Relaxed structures: HfB2

In HfB2, one B atom in 36 was replaced by Al or S. All runs used one cell of 54 atoms, in which the atoms and the lattice relaxed.

HfB2 (P-3m1), relaxed in r2SCAN:
{"group": "P-3m1", "cell": {"a": 3.136, "c": 3.481}, "sites": [["B", "2d", "1/3", "2/3", 0.5003], ["Hf", "1a", 0, 0, 0]]}

HfB2 (P-3m1), relaxed in r2SCAN+D3(BJ)-ATM:
{"group": "P-3m1", "cell": {"a": 3.129, "c": 3.47}, "sites": [["B", "2d", "1/3", "2/3", 0.5002], ["Hf", "1a", 0, 0, 0]]}

HfB2 (P-3m1), relaxed in HSE06:
{"group": "P-3m1", "cell": {"a": 3.136, "c": 3.476}, "sites": [["B", "2d", "1/3", "2/3", 0.5003], ["Hf", "1a", 0, 0, 0]]}

Al substituting for B in HfB2 (P-3m1), 1 in 36, relaxed in r2SCAN:
{"group": "R3m", "cell": {"a": 9.487, "c": 20.967}, "sites": [["Al", "3a", 0, 0, 0.9722], ["B", "3a", 0, 0, 0.1387], ["B", "3a", 0, 0, 0.3054], ["B", "3a", 0, 0, 0.472], ["B", "3a", 0, 0, 0.6389], ["B", "3a", 0, 0, 0.8059], ["B", "9b", 0.2118, 0.4236, 0.639], ["B", "9b", 0.2218, 0.1109, 0.3056], ["B", "9b", 0.2219, 0.1109, 0.4722], ["B", "9b", 0.222, 0.444, 0.4724], ["B", "9b", 0.2221, 0.4441, 0.3056], ["B", "9b", 0.2222, 0.1111, 0.1388], ["B", "18c", 0.0003, 0.3341, 0.1388], ["B", "18c", 0.0038, 0.3346, 0.3055], ["Hf", "9b", 0.1046, 0.5523, 0.7242], ["Hf", "9b", 0.1047, 0.5524, 0.5536], ["Hf", "9b", 0.1102, 0.2204, 0.5551], ["Hf", "9b", 0.1102, 0.2204, 0.7228], ["Hf", "9b", 0.1111, 0.5555, 0.8888], ["Hf", "9b", 0.1111, 0.2221, 0.3888]]}

Al substituting for B in HfB2 (P-3m1), 1 in 36, relaxed in PBEsol:
{"group": "R3m", "cell": {"a": 9.46, "c": 20.767}, "sites": [["Al", "3a", 0, 0, 0.9722], ["B", "3a", 0, 0, 0.1385], ["B", "3a", 0, 0, 0.3054], ["B", "3a", 0, 0, 0.472], ["B", "3a", 0, 0, 0.6389], ["B", "3a", 0, 0, 0.8061], ["B", "9b", 0.2117, 0.4235, 0.639], ["B", "9b", 0.2218, 0.1109, 0.3055], ["B", "9b", 0.2218, 0.1109, 0.4722], ["B", "9b", 0.222, 0.4439, 0.4724], ["B", "9b", 0.2221, 0.4442, 0.3056], ["B", "9b", 0.2222, 0.1111, 0.1388], ["B", "18c", 0.0004, 0.3342, 0.1388], ["B", "18c", 0.0036, 0.3342, 0.3055], ["Hf", "9b", 0.1043, 0.5522, 0.7242], ["Hf", "9b", 0.1044, 0.5522, 0.5536], ["Hf", "9b", 0.1102, 0.2203, 0.5551], ["Hf", "9b", 0.1102, 0.2204, 0.7228], ["Hf", "9b", 0.111, 0.2221, 0.3888], ["Hf", "9b", 0.1111, 0.5556, 0.8888]]}

Al substituting for B in HfB2 (P-3m1), 1 in 36, relaxed in r2SCAN+D3(BJ)-ATM:
{"group": "R3m", "cell": {"a": 9.468, "c": 20.899}, "sites": [["Al", "3a", 0, 0, 0.9722], ["B", "3a", 0, 0, 0.1386], ["B", "3a", 0, 0, 0.3054], ["B", "3a", 0, 0, 0.472], ["B", "3a", 0, 0, 0.6389], ["B", "3a", 0, 0, 0.806], ["B", "9b", 0.2118, 0.4236, 0.639], ["B", "9b", 0.2218, 0.1109, 0.3055], ["B", "9b", 0.2219, 0.1109, 0.4722], ["B", "9b", 0.222, 0.4439, 0.4724], ["B", "9b", 0.2221, 0.4441, 0.3056], ["B", "9b", 0.2222, 0.4444, 0.8055], ["B", "18c", 0.0003, 0.3342, 0.1388], ["B", "18c", 0.0038, 0.3345, 0.3055], ["Hf", "9b", 0.1046, 0.5523, 0.7241], ["Hf", "9b", 0.1047, 0.5523, 0.5536], ["Hf", "9b", 0.1102, 0.2203, 0.5551], ["Hf", "9b", 0.1102, 0.2204, 0.7228], ["Hf", "9b", 0.1111, 0.2221, 0.3888], ["Hf", "9b", 0.1111, 0.5555, 0.8888]]}

Al substituting for B in HfB2 (P-3m1), 1 in 36, relaxed in HSE06:
{"group": "R3m", "cell": {"a": 9.485, "c": 20.946}, "sites": [["Al", "3a", 0, 0, 0.9722], ["B", "3a", 0, 0, 0.1386], ["B", "3a", 0, 0, 0.3054], ["B", "3a", 0, 0, 0.472], ["B", "3a", 0, 0, 0.6389], ["B", "3a", 0, 0, 0.8059], ["B", "9b", 0.2119, 0.4238, 0.639], ["B", "9b", 0.2219, 0.1109, 0.4722], ["B", "9b", 0.2219, 0.111, 0.3056], ["B", "9b", 0.222, 0.444, 0.4724], ["B", "9b", 0.2221, 0.4441, 0.3056], ["B", "9b", 0.2222, 0.4444, 0.8055], ["B", "18c", 0.0003, 0.3341, 0.1388], ["B", "18c", 0.0037, 0.3345, 0.3055], ["Hf", "9b", 0.1046, 0.5523, 0.7242], ["Hf", "9b", 0.1048, 0.5524, 0.5535], ["Hf", "9b", 0.1102, 0.2204, 0.5551], ["Hf", "9b", 0.1102, 0.2204, 0.7228], ["Hf", "9b", 0.1111, 0.5555, 0.8888], ["Hf", "9b", 0.1111, 0.2221, 0.3888]]}

S substituting for B in HfB2 (P-3m1), 1 in 36, relaxed in r2SCAN:
{"group": "R3m", "cell": {"a": 9.451, "c": 20.931}, "sites": [["B", "3a", 0, 0, 0.1393], ["B", "3a", 0, 0, 0.3054], ["B", "3a", 0, 0, 0.4723], ["B", "3a", 0, 0, 0.6388], ["B", "3a", 0, 0, 0.8048], ["B", "9b", 0.2118, 0.4236, 0.6391], ["B", "9b", 0.2214, 0.1107, 0.3056], ["B", "9b", 0.2214, 0.1107, 0.1391], ["B", "9b", 0.2219, 0.111, 0.639], ["B", "9b", 0.222, 0.111, 0.4724], ["B", "9b", 0.2221, 0.1111, 0.8055], ["B", "18c", 0.0001, 0.3333, 0.4721], ["B", "18c", 0.0004, 0.3363, 0.9721], ["Hf", "9b", 0.1074, 0.5537, 0.7231], ["Hf", "9b", 0.1075, 0.5537, 0.5546], ["Hf", "9b", 0.1106, 0.2212, 0.7227], ["Hf", "9b", 0.1107, 0.2214, 0.5549], ["Hf", "9b", 0.111, 0.222, 0.3892], ["Hf", "9b", 0.111, 0.222, 0.2221], ["S", "3a", 0, 0, 0.9721]]}

S substituting for B in HfB2 (P-3m1), 1 in 36, relaxed in PBEsol:
{"group": "R3m", "cell": {"a": 9.425, "c": 20.718}, "sites": [["B", "3a", 0, 0, 0.1394], ["B", "3a", 0, 0, 0.3054], ["B", "3a", 0, 0, 0.4722], ["B", "3a", 0, 0, 0.6389], ["B", "3a", 0, 0, 0.8048], ["B", "9b", 0.2122, 0.4244, 0.6391], ["B", "9b", 0.2213, 0.1106, 0.3056], ["B", "9b", 0.2215, 0.1108, 0.1392], ["B", "9b", 0.2219, 0.111, 0.639], ["B", "9b", 0.2221, 0.111, 0.4723], ["B", "9b", 0.2222, 0.1111, 0.8055], ["B", "18c", 0.0001, 0.3332, 0.4721], ["B", "18c", 0.0006, 0.3365, 0.9721], ["Hf", "9b", 0.1077, 0.5539, 0.723], ["Hf", "9b", 0.1078, 0.5539, 0.5548], ["Hf", "9b", 0.1106, 0.2212, 0.7226], ["Hf", "9b", 0.1107, 0.2214, 0.555], ["Hf", "9b", 0.111, 0.222, 0.3892], ["Hf", "9b", 0.111, 0.222, 0.2221], ["S", "3a", 0, 0, 0.9721]]}

S substituting for B in HfB2 (P-3m1), 1 in 36, relaxed in r2SCAN+D3(BJ)-ATM:
{"group": "R3m", "cell": {"a": 9.431, "c": 20.869}, "sites": [["B", "3a", 0, 0, 0.1394], ["B", "3a", 0, 0, 0.3054], ["B", "3a", 0, 0, 0.4722], ["B", "3a", 0, 0, 0.6388], ["B", "3a", 0, 0, 0.8048], ["B", "9b", 0.2119, 0.4238, 0.639], ["B", "9b", 0.2213, 0.1107, 0.3056], ["B", "9b", 0.2215, 0.1107, 0.1391], ["B", "9b", 0.222, 0.111, 0.639], ["B", "9b", 0.222, 0.111, 0.4724], ["B", "9b", 0.2222, 0.1111, 0.8055], ["B", "18c", 0.0001, 0.3332, 0.4721], ["B", "18c", 0.0004, 0.3364, 0.9721], ["Hf", "9b", 0.1075, 0.5537, 0.7232], ["Hf", "9b", 0.1075, 0.5538, 0.5546], ["Hf", "9b", 0.1106, 0.2212, 0.7227], ["Hf", "9b", 0.1107, 0.2214, 0.5549], ["Hf", "9b", 0.111, 0.222, 0.2221], ["Hf", "9b", 0.111, 0.222, 0.3892], ["S", "3a", 0, 0, 0.9721]]}

S substituting for B in HfB2 (P-3m1), 1 in 36, relaxed in HSE06:
{"group": "R3m", "cell": {"a": 9.446, "c": 20.911}, "sites": [["B", "3a", 0, 0, 0.1394], ["B", "3a", 0, 0, 0.3054], ["B", "3a", 0, 0, 0.4723], ["B", "3a", 0, 0, 0.6389], ["B", "3a", 0, 0, 0.8048], ["B", "9b", 0.2121, 0.4241, 0.6391], ["B", "9b", 0.2214, 0.1107, 0.3055], ["B", "9b", 0.2214, 0.1107, 0.1392], ["B", "9b", 0.222, 0.111, 0.639], ["B", "9b", 0.2221, 0.111, 0.4724], ["B", "9b", 0.2221, 0.1111, 0.8054], ["B", "18c", 0.0001, 0.3333, 0.4721], ["B", "18c", 0.0005, 0.3363, 0.9721], ["Hf", "9b", 0.1076, 0.5538, 0.7231], ["Hf", "9b", 0.1077, 0.5539, 0.5547], ["Hf", "9b", 0.1106, 0.2212, 0.7226], ["Hf", "9b", 0.1107, 0.2215, 0.555], ["Hf", "9b", 0.111, 0.2219, 0.3892], ["Hf", "9b", 0.111, 0.222, 0.2222], ["S", "3a", 0, 0, 0.9721]]}
